Ti2BiAlO6 (P4/mmm)

The starting structure is that of BiFeO3 (R-3m), with Fe replaced by Ti and half of the Bi replaced by Al in one ordered arrangement.

r2SCAN: meta-GGA DFT (VASP), gave the structure
MACE-MPA-0: machine-learned potential, relaxed for itself

Computing times, on virtual CPUs of a shared server
Method | k-points | One run
r2SCAN (VASP) | 8×8×4 | not given
r2SCAN (GPAW) | 8×8×4 | 3.9 min on 8 CPUs
SCAN (VASP) | 8×8×4 | not given
MACE-MPA-0 | n/a | under 1 s on 1 CPU
One run is the wall time to compute the 10-atom cell from scratch, at fixed geometry with those k-points, plus any analysis of its bands, orbitals and charges, which differs between methods.

A machine-learned potential finds that this structure, once disturbed, distorts and gains at least 251 meV per atom. The density of states is a broadened average over interpolated bands, and can be 20% or more from the value at the Fermi level itself. The orbitals' densities at the program's own Fermi level add up to more than the r2SCAN density of states. Two such values in three are over 10% too low, and some by half.

The crystal is tetragonal (P4/mmm). Its primitive cell in POSCAR format:
Ti2BiAlO6
1.0
2.7639 -2.7639 0.0136
2.7639 2.7639 0.0136
-0.0382 0 7.7963
O Al Ti Bi
6 1 2 1
Direct
0.5 0 0.7728
0 0.5 0.7728
0.5 0.5 0
0.5 0 0.2272
0 0.5 0.2272
0.5 0.5 0.5
0 0 0.5
0.5 0.5 0.7467
0.5 0.5 0.2533
0 0 0

Method | Formation energy (eV/atom) | Volume per atom (Å³) | Density of states at E_F (states/eV per atom)
r2SCAN | −2.249 | 11.91 | 0.06
MACE-MPA-0 | −2.139 | 12.37 | n/a

It has no band gap in r2SCAN, and the states at the Fermi level are mainly Ti d.

At 0 K, MACE-MPA-0 finds it unstable, with imaginary vibration at the zone centre (down to 203i cm⁻¹).